Relaxed structures: USiS

In USiS, one U atom in 8 was replaced by V, Nb or Ta. All runs used one cell of 24 atoms, in which the atoms and the lattice relaxed.

V substituting for U in USiS (P4/nmm), 1 in 8, spin-polarized, relaxed in PBEsol:
{"group": "I4mm", "cell": {"a": 7.318, "c": 15.789}, "sites": [["S", "2a", 0, 0, 0.0727], ["S", "2a", 0, 0, 0.5755], ["S", "4b", 0, 0.5, 0.076], ["S", "8c", 0.2343, 0.2343, 0.4275], ["Si", "8d", 0, 0.2483, 0.2501], ["Si", "8d", 0, 0.2519, 0.7523], ["U", "2a", 0, 0, 0.8991], ["U", "4b", 0, 0.5, 0.4016], ["U", "8c", 0.2498, 0.2498, 0.6023], ["V", "2a", 0, 0, 0.3688]]}

Nb substituting for U in USiS (P4/nmm), 1 in 8, spin-polarized, relaxed in PBEsol:
{"group": "I4mm", "cell": {"a": 7.345, "c": 15.758}, "sites": [["Nb", "2a", 0, 0, 0.3797], ["S", "2a", 0, 0, 0.0729], ["S", "2a", 0, 0, 0.5669], ["S", "4b", 0, 0.5, 0.0763], ["S", "8c", 0.2391, 0.2391, 0.4272], ["Si", "8d", 0, 0.2488, 0.2502], ["Si", "8d", 0, 0.2505, 0.7519], ["U", "2a", 0, 0, 0.8988], ["U", "4b", 0, 0.5, 0.4015], ["U", "8c", 0.25, 0.25, 0.6023]]}

Ta substituting for U in USiS (P4/nmm), 1 in 8, spin-polarized, relaxed in PBEsol:
{"group": "I4mm", "cell": {"a": 7.34, "c": 15.768}, "sites": [["S", "2a", 0, 0, 0.073], ["S", "2a", 0, 0, 0.564], ["S", "4b", 0, 0.5, 0.0762], ["S", "8c", 0.2381, 0.2381, 0.4275], ["Si", "8d", 0, 0.2491, 0.2504], ["Si", "8d", 0, 0.2501, 0.7519], ["Ta", "2a", 0, 0, 0.3794], ["U", "2a", 0, 0, 0.899], ["U", "4b", 0, 0.5, 0.4013], ["U", "8c", 0.25, 0.25, 0.1026]]}
